Relaxed structures: Mo2S3Se

Sheets with different numbers of (001) layers were taken from layered Mo2S3Se, stacked as in the bulk. Indices refer to the conventional cell of the ordered crystal (P21/m). On the hexagonal axes of the simpler crystal in which S and Se aren't told apart, (001) is of the type {0001}. Each sheet stands free in vacuum, and its atoms and in-plane lattice relaxed.

Mo2S3Se (P21/m), relaxed in optB88-vdW (CP2K):
{"group": "P2_1/m", "cell": {"a": 5.614, "b": 3.243, "c": 12.752, "beta": 90.58}, "sites": [["Mo", "2e", 0.0805, 0.25, 0.2572], ["Mo", "2e", 0.4255, 0.25, 0.7426], ["S", "2e", 0.0864, 0.25, 0.6216], ["S", "2e", 0.4085, 0.25, 0.1345], ["S", "2e", 0.4138, 0.25, 0.381], ["Se", "2e", 0.0931, 0.25, 0.8788]]}

A sheet of Mo2S3Se (P21/m), 1 layer, relaxed in optB88-vdW (CP2K):
6
Lattice="3.2397 0 0 0 5.6061 0 0 0 16.2908" pbc="T T F"
Se 0.81 5.085 6.483
S 2.43 2.284 6.663
Mo 2.43 0.43 8.223
Mo 0.81 3.202 8.225
S 2.43 2.284 9.802
S 0.81 5.086 9.768

A sheet of Mo2S3Se (P21/m), 2 layers, relaxed in optB88-vdW (CP2K):
12
Lattice="3.2415 0 0 0 5.6092 0 0 0 22.5711" pbc="T T F"
Se 0.81 5.09 6.447
S 2.431 2.286 6.626
Mo 2.431 0.431 8.186
Mo 0.81 3.206 8.188
S 0.81 5.09 9.732
S 2.431 2.287 9.765
S 2.431 0.418 12.839
S 0.81 3.221 12.806
Mo 2.431 2.302 14.383
Mo 0.81 5.077 14.385
S 0.81 3.222 15.945
Se 2.431 0.418 16.124
